Relaxed structures: Ag2CuAl2

Films of Ag2CuAl2 were cut with (0001) or (10-11) faces. Each has the bulk's composition, and bare surfaces. Indices refer to the conventional cell of the ordered crystal (R-3m). The in-plane lattice was held at the bulk's, and all atoms relaxed.

The (0001) surface of Ag2CuAl2 (R-3m), 10.7 Å film, relaxed in r2SCAN:
5
Lattice="2.863 0 0 -1.4315 2.4794 0 0 0 21.3273" pbc="T T F"
Ag 0 0 6.465
Al 0 1.653 8.695
Cu 1.432 0.826 10.664
Al 0 0 12.632
Ag 0 1.653 14.862

The (0001) surface of Ag2CuAl2 (R-3m), 10.7 Å film, relaxed in PBEsol:
5
Lattice="2.8575 0 0 -1.4288 2.4747 0 0 0 21.3273" pbc="T T F"
Ag 0 0 6.507
Al 0 1.65 8.705
Cu 1.429 0.825 10.664
Al 0 0 12.622
Ag 0 1.65 14.821
